Relaxed structures: PbCd3S3Te

In PbCd3S3Te, every Cd atom was replaced by Zn or Hg. Each began in the structure of PbCd3S3Te, and the atoms and the lattice relaxed within its symmetry.

PbCd3S3Te (R3m), unstable to distortion according to a learned potential, relaxed in PBEsol (VASP):
{"group": "R3m", "cell": {"a": 4.19, "c": 45.15}, "sites": [["Cd", "3a", 0, 0, 0.2585], ["Cd", "3a", 0, 0, 0.7381], ["Cd", "3a", 0, 0, 0.9982], ["Pb", "3a", 0, 0, 0.5078], ["S", "3a", 0, 0, 0.0555], ["S", "3a", 0, 0, 0.3156], ["S", "3a", 0, 0, 0.5748], ["Te", "3a", 0, 0, 0.8016]]}

PbZn3S3Te (R3m), unstable to distortion according to a learned potential, relaxed in PBEsol (VASP):
{"group": "R3m", "cell": {"a": 3.892, "c": 43.286}, "sites": [["Pb", "3a", 0, 0, 0.4917], ["S", "3a", 0, 0, 0.4205], ["S", "3a", 0, 0, 0.6832], ["S", "3a", 0, 0, 0.9464], ["Te", "3a", 0, 0, 0.2029], ["Zn", "3a", 0, 0, 0.0017], ["Zn", "3a", 0, 0, 0.2652], ["Zn", "3a", 0, 0, 0.7384]]}

PbHg3S3Te (R3m), unstable to distortion according to a learned potential, relaxed in PBEsol (VASP):
{"group": "R3m", "cell": {"a": 4.227, "c": 45.33}, "sites": [["Hg", "3a", 0, 0, 0.2577], ["Hg", "3a", 0, 0, 0.7382], ["Hg", "3a", 0, 0, 0.9978], ["Pb", "3a", 0, 0, 0.5076], ["S", "3a", 0, 0, 0.0561], ["S", "3a", 0, 0, 0.3156], ["S", "3a", 0, 0, 0.5749], ["Te", "3a", 0, 0, 0.8021]]}

PbHg3S3Te (R3m), held on the lattice of PbCd3S3Te, relaxed in r2SCAN (VASP):
{"group": "R3m", "cell": {"a": 4.234, "c": 45.548}, "sites": [["Hg", "3a", 0, 0, 0.2578], ["Hg", "3a", 0, 0, 0.7379], ["Hg", "3a", 0, 0, 0.9976], ["Pb", "3a", 0, 0, 0.5074], ["S", "3a", 0, 0, 0.0561], ["S", "3a", 0, 0, 0.3159], ["S", "3a", 0, 0, 0.5752], ["Te", "3a", 0, 0, 0.802]]}

PbHg3S3Te (R3m), held on the lattice of PbCd3S3Te, relaxed in PBEsol (VASP):
{"group": "R3m", "cell": {"a": 4.19, "c": 45.149}, "sites": [["Hg", "3a", 0, 0, 0.2577], ["Hg", "3a", 0, 0, 0.7385], ["Hg", "3a", 0, 0, 0.9979], ["Pb", "3a", 0, 0, 0.5079], ["S", "3a", 0, 0, 0.0559], ["S", "3a", 0, 0, 0.3154], ["S", "3a", 0, 0, 0.5746], ["Te", "3a", 0, 0, 0.802]]}
